Relaxed structures: In5S7

In In5S7, one S atom in 21 (site 3 of 4) was replaced by Se, Br or Te. All runs used one cell of 36 atoms, in which the atoms and the lattice relaxed.

In5S7 (C2/m), relaxed in HSE06:
{"group": "C2/m", "cell": {"a": 12.844, "b": 3.791, "c": 11.457, "beta": 96.23}, "sites": [["In", "2a", 0, 0, 0], ["In", "4i", 0.1275, 0.5, 0.4443], ["In", "4i", 0.2014, 0.5, 0.8517], ["S", "2c", 0, 0, 0.5], ["S", "4i", 0.0687, 0, 0.8074], ["S", "4i", 0.1528, 0.5, 0.0707], ["S", "4i", 0.2398, 0, 0.3604]]}

In5S7 (C2/m), relaxed in HISS:
{"group": "C2/m", "cell": {"a": 12.709, "b": 3.768, "c": 11.365, "beta": 96.91}, "sites": [["In", "2a", 0, 0, 0], ["In", "4i", 0.1261, 0.5, 0.4412], ["In", "4i", 0.2, 0.5, 0.8493], ["S", "2c", 0, 0, 0.5], ["S", "4i", 0.0664, 0, 0.8066], ["S", "4i", 0.1534, 0.5, 0.0699], ["S", "4i", 0.2401, 0, 0.3606]]}

Se substituting for S (site 3 of 4) in In5S7 (C2/m), 1 in 21, relaxed in r2SCAN:
36
Lattice="6.3666 5.7019 -0.0854 -6.3666 5.7019 0.0854 -1.4181 0 11.4378" pbc="T T T"
In 6.361 5.702 -0.079
S 1.859 1.907 0.75
S 1.857 5.702 0.764
S 1.859 9.497 0.75
In 3.625 3.802 1.678
In -2.707 5.702 1.676
In 3.625 7.602 1.678
S -1.067 3.799 2.225
S 5.287 5.702 2.169
S -1.067 7.605 2.225
S 2.541 3.813 4.076
S 2.541 7.591 4.076
Se -3.772 5.702 4.165
In 0.959 1.924 5.034
In 0.951 5.702 4.981
In 0.959 9.48 5.034
S -0.715 3.779 5.718
S 5.647 5.702 5.66
S -0.715 7.625 5.718
In -2.41 1.89 6.427
In -2.41 9.514 6.427
In -2.336 5.702 6.608
S 2.381 5.702 7.265
S -3.974 3.781 7.384
S -3.974 7.623 7.384
S -0.344 3.815 9.176
S -0.344 7.589 9.176
S -6.714 5.702 9.283
In 1.336 5.702 9.677
In -5.056 3.793 9.755
In -5.056 7.611 9.755
S -3.261 5.702 10.627
S -3.273 1.895 10.669
S -3.273 9.509 10.669
In -1.409 3.794 11.422
In -1.409 7.61 11.422

Se substituting for S (site 3 of 4) in In5S7 (C2/m), 1 in 21, relaxed in PBEsol:
36
Lattice="6.281 5.6647 -0.1649 -6.281 5.6647 0.1649 -1.5438 0 11.2856" pbc="T T T"
In 6.272 5.665 -0.155
S 1.832 1.896 0.708
S 1.832 5.665 0.719
S 1.832 9.433 0.708
In 3.598 3.776 1.625
In 3.598 7.553 1.625
In -2.658 5.665 1.71
S 5.259 5.665 2.131
S -1.008 3.777 2.258
S -1.008 7.552 2.258
S 2.454 3.79 3.978
S 2.454 7.54 3.978
Se -3.731 5.665 4.183
In 0.849 5.665 4.827
In 0.881 1.906 4.9
In 0.881 9.424 4.9
S -0.779 3.748 5.621
S -0.779 7.582 5.621
S -0.774 0 5.667
In -2.443 1.876 6.413
In -2.443 9.453 6.413
In -2.32 5.665 6.675
S 2.246 5.665 7.119
S -4.007 3.758 7.333
S -4.007 7.572 7.333
S -0.539 3.796 8.977
S -0.539 7.533 8.977
S -6.827 5.665 9.17
In 1.152 5.665 9.495
In -5.164 3.769 9.651
In -5.164 7.561 9.651
S -3.376 5.665 10.509
S -3.385 1.883 10.557
S -3.385 9.446 10.557
In -1.542 3.775 11.263
In -1.542 7.554 11.263

Se substituting for S (site 3 of 4) in In5S7 (C2/m), 1 in 21, relaxed in HSE06:
36
Lattice="6.421 5.697 -0.0069 -6.421 5.697 0.0069 -1.2891 0 11.4424" pbc="T T T"
In 6.408 5.697 -0.006
S 1.88 1.908 0.78
S 1.878 5.697 0.796
S 1.88 9.486 0.78
In -2.738 5.697 1.612
In 3.648 3.798 1.698
In 3.648 7.596 1.698
S -1.113 3.798 2.18
S 5.298 5.697 2.202
S -1.113 7.596 2.18
S 2.605 3.808 4.12
Se -3.775 5.697 4.118
S 2.605 7.586 4.12
In 1.045 1.924 5.117
In 1.045 5.697 5.068
In 1.045 9.47 5.117
S -0.651 3.776 5.728
S 5.764 5.697 5.743
S -0.651 7.618 5.728
In -2.371 1.889 6.349
In -2.371 9.505 6.349
In -2.311 5.697 6.51
S -3.91 3.776 7.346
S 2.505 5.697 7.309
S -3.91 7.618 7.346
S -0.167 3.812 9.228
S -0.167 7.582 9.228
S -6.593 5.697 9.255
In -4.949 3.79 9.739
In 1.498 5.697 9.742
In -4.949 7.604 9.739
S -3.161 1.892 10.645
S -3.152 5.697 10.598
S -3.161 9.502 10.645
In -1.273 3.789 11.431
In -1.273 7.605 11.431

Se substituting for S (site 3 of 4) in In5S7 (C2/m), 1 in 21, relaxed in HISS:
36
Lattice="6.3536 5.6662 -0.0448 -6.3536 5.6662 0.0448 -1.3437 0 11.333" pbc="T T T"
In 6.341 5.666 -0.044
S 1.859 1.9 0.749
S 1.859 9.433 0.749
S 1.861 5.666 0.768
In -2.714 5.666 1.643
In 3.616 3.78 1.682
In 3.616 7.552 1.682
S -1.092 3.778 2.17
S 5.257 5.666 2.156
S -1.092 7.555 2.17
S 2.557 3.79 4.059
Se -3.749 5.666 4.118
S 2.557 7.542 4.059
In 1.001 1.91 5.032
In 0.986 5.666 4.974
In 1.001 9.422 5.032
S -0.669 3.737 5.663
S 5.67 5.666 5.651
S -0.669 7.595 5.663
In -2.372 1.879 6.318
In -2.372 9.453 6.318
In -2.281 5.666 6.549
S 2.439 5.666 7.213
S -3.916 3.744 7.297
S -3.916 7.589 7.297
S -0.253 3.795 9.124
S -0.253 7.537 9.124
S -6.609 5.666 9.187
In -4.977 3.768 9.642
In 1.41 5.666 9.605
In -4.977 7.565 9.642
S -3.198 5.666 10.52
S -3.202 1.88 10.561
S -3.202 9.453 10.561
In -1.334 3.771 11.319
In -1.334 7.561 11.319

Br substituting for S (site 3 of 4) in In5S7 (C2/m), 1 in 21, relaxed in r2SCAN:
36
Lattice="6.3869 5.7025 -0.0414 -6.3869 5.7025 0.0414 -1.344 0 11.5008" pbc="T T T"
S 1.841 1.893 0.743
S 1.841 9.512 0.743
S 1.846 5.703 0.762
In -2.728 5.703 1.509
In 3.618 3.796 1.686
In 3.618 7.609 1.686
S -1.119 3.824 2.184
S 5.261 5.703 2.189
S -1.119 7.581 2.184
S 2.535 3.766 4.105
Br -3.721 5.703 4.107
S 2.535 7.64 4.105
In 0.928 5.703 4.965
In 0.973 1.986 5.268
In 0.973 9.419 5.268
S -0.74 3.791 5.716
S -7.015 5.703 5.711
S -0.74 7.614 5.716
In -2.412 1.894 6.403
In -2.412 9.511 6.403
S 2.41 5.703 7.269
S -3.924 3.786 7.405
S -3.924 7.619 7.405
In -1.893 5.703 7.505
S -0.229 3.827 9.219
S -0.229 7.578 9.219
S -6.674 5.703 9.262
In -5.004 3.811 9.746
In 1.489 5.703 9.747
In -5.004 7.594 9.746
S -3.159 5.703 10.538
S -3.198 1.898 10.687
S -3.198 9.507 10.687
In 5.001 5.703 11.431
In -1.317 3.794 11.472
In -1.317 7.611 11.472

Br substituting for S (site 3 of 4) in In5S7 (C2/m), 1 in 21, relaxed in PBEsol:
36
Lattice="6.3034 5.6568 -0.1145 -6.3034 5.6568 0.1145 -1.4588 0 11.3662" pbc="T T T"
S 1.823 1.878 0.709
S 1.823 5.657 0.737
S 1.823 9.436 0.709
In -2.664 5.657 1.539
In 3.594 3.765 1.642
In 3.594 7.548 1.642
S -1.059 3.793 2.229
S 5.24 5.657 2.151
S -1.059 7.521 2.229
S 2.459 3.74 4.029
S 2.459 7.574 4.029
Br -3.701 5.657 4.117
In 0.861 5.657 4.847
In 0.884 1.969 5.134
In 0.884 9.345 5.134
S -0.817 3.791 5.633
S -0.817 7.523 5.633
S -7.021 5.657 5.716
In -2.44 1.878 6.421
In -2.44 9.436 6.421
S 2.276 5.657 7.157
S -3.943 3.789 7.361
In -1.947 5.657 7.377
S -3.943 7.525 7.361
S -0.404 3.802 9.041
S -0.404 7.512 9.041
S -6.761 5.657 9.163
In 1.313 5.657 9.604
In -5.084 3.784 9.668
In -5.084 7.53 9.668
S -3.233 5.657 10.427
S -3.294 1.889 10.588
S -3.294 9.425 10.588
In 4.809 5.657 11.225
In -1.44 3.767 11.335
In -1.44 7.546 11.335

Te substituting for S (site 3 of 4) in In5S7 (C2/m), 1 in 21, relaxed in r2SCAN:
36
Lattice="6.3615 5.728 -0.0946 -6.3615 5.728 0.0946 -1.4337 0 11.5189" pbc="T T T"
In 6.339 5.728 -0.091
S 1.843 1.934 0.695
S 1.845 5.728 0.734
S 1.843 9.522 0.695
In -2.712 5.728 1.584
In 3.618 3.822 1.676
In 3.618 7.634 1.676
S -1.073 3.822 2.181
S 5.272 5.728 2.172
S -1.073 7.634 2.181
S 2.503 3.855 4.081
S 2.503 7.601 4.081
Te -3.626 5.728 4.27
In 0.887 5.728 4.981
In 0.96 1.949 5.164
In 0.96 9.507 5.164
S -0.727 3.731 5.718
S 5.608 5.728 5.728
S -0.727 7.725 5.718
In -2.463 1.884 6.422
In -2.463 9.572 6.422
In -2.074 5.728 7.218
S 2.329 5.728 7.276
S -3.968 3.756 7.486
S -3.968 7.7 7.486
S -0.374 3.859 9.213
S -0.374 7.597 9.213
S -6.745 5.728 9.356
In 1.347 5.728 9.736
In -5.096 3.801 9.797
In -5.096 7.655 9.797
S -3.279 5.728 10.644
S -3.296 1.889 10.749
S -3.296 9.567 10.749
In -1.424 3.813 11.469
In -1.424 7.643 11.469

Te substituting for S (site 3 of 4) in In5S7 (C2/m), 1 in 21, relaxed in PBEsol:
36
Lattice="6.285 5.6802 -0.1623 -6.285 5.6802 0.1623 -1.5412 0 11.3734" pbc="T T T"
In 6.271 5.68 -0.141
S 1.829 1.915 0.668
S 1.828 5.68 0.701
S 1.829 9.445 0.668
In 3.595 3.786 1.638
In -2.647 5.68 1.611
In 3.595 7.575 1.638
S 5.246 5.68 2.15
S -1.009 3.792 2.216
S -1.009 7.569 2.216
S 2.422 3.82 3.995
S 2.422 7.54 3.995
Te -3.593 5.68 4.27
In 0.8 5.68 4.838
In 0.869 1.936 5.028
In 0.869 9.424 5.028
S -0.814 3.729 5.627
S 5.483 5.68 5.586
S -0.814 7.631 5.627
In -2.498 1.868 6.417
In -2.498 9.493 6.417
S 2.196 5.68 7.148
In -2.112 5.68 7.15
S -3.992 3.757 7.424
S -3.992 7.603 7.424
S -0.528 3.831 9.03
S -0.528 7.53 9.03
S -6.836 5.68 9.254
In 1.197 5.68 9.578
In -5.172 3.776 9.7
In -5.172 7.584 9.7
S -3.358 5.68 10.525
S -3.383 1.88 10.645
S -3.383 9.481 10.645
In -1.529 3.783 11.319
In -1.529 7.578 11.319

Te substituting for S (site 3 of 4) in In5S7 (C2/m), 1 in 21, relaxed in HSE06:
36
Lattice="6.4198 5.7719 0.0256 -6.4198 5.7719 -0.0256 -1.2294 0 11.5052" pbc="T T T"
S 1.868 1.96 0.745
S 1.868 9.584 0.745
S 1.871 5.772 0.777
In -2.789 5.772 1.49
In 3.666 3.846 1.705
In 3.666 7.698 1.705
S -1.141 3.878 2.109
S -1.141 7.666 2.109
S 5.286 5.772 2.232
S 2.581 3.89 4.112
S 2.581 7.654 4.112
Te -3.619 5.772 4.224
In 0.919 5.772 5.001
In 1.121 1.956 5.305
In 1.121 9.587 5.305
S -0.647 3.623 5.632
S -0.647 7.92 5.632
S 5.738 5.772 5.912
In -2.425 1.871 6.256
In -2.425 9.673 6.256
S 2.475 5.772 7.28
S -3.863 3.719 7.416
In -1.863 5.772 7.399
S -3.863 7.825 7.416
S -0.093 3.881 9.275
S -6.534 5.772 9.287
S -0.093 7.663 9.275
In -4.915 3.835 9.747
In -4.915 7.709 9.747
In 1.606 5.772 9.802
S -3.109 5.772 10.555
S -3.096 1.889 10.691
S -3.096 9.654 10.691
In -1.185 3.854 11.473
In 5.141 5.772 11.514
In -1.185 7.69 11.473

Te substituting for S (site 3 of 4) in In5S7 (C2/m), 1 in 21, relaxed in HISS:
36
Lattice="6.3751 5.7578 0.0156 -6.3751 5.7578 -0.0156 -1.239 0 11.4006" pbc="T T T"
S 1.868 1.958 0.735
S 1.868 9.558 0.735
S 1.858 5.758 0.765
In -2.76 5.758 1.485
In 3.659 3.834 1.706
In 3.659 7.682 1.706
S -1.125 3.873 2.094
S -1.125 7.642 2.094
S 5.26 5.758 2.212
S 2.547 3.882 4.06
S 2.547 7.633 4.06
Te -3.626 5.758 4.184
In 0.851 5.758 4.898
In 1.104 1.95 5.255
In 1.104 9.565 5.255
S -0.666 3.576 5.568
S -0.666 7.94 5.568
S 5.673 5.758 5.869
In -2.43 1.851 6.194
In -2.43 9.664 6.194
S 2.425 5.758 7.194
In -1.848 5.758 7.341
S -3.849 3.691 7.351
S -3.849 7.825 7.351
S -0.104 3.866 9.199
S -6.504 5.758 9.215
S -0.104 7.65 9.199
In -4.897 3.832 9.655
In 1.585 5.758 9.692
In -4.897 7.684 9.655
S -3.112 5.758 10.465
S -3.089 1.874 10.61
S -3.089 9.641 10.61
In -1.161 3.847 11.389
In 5.077 5.758 11.395
In -1.161 7.669 11.389
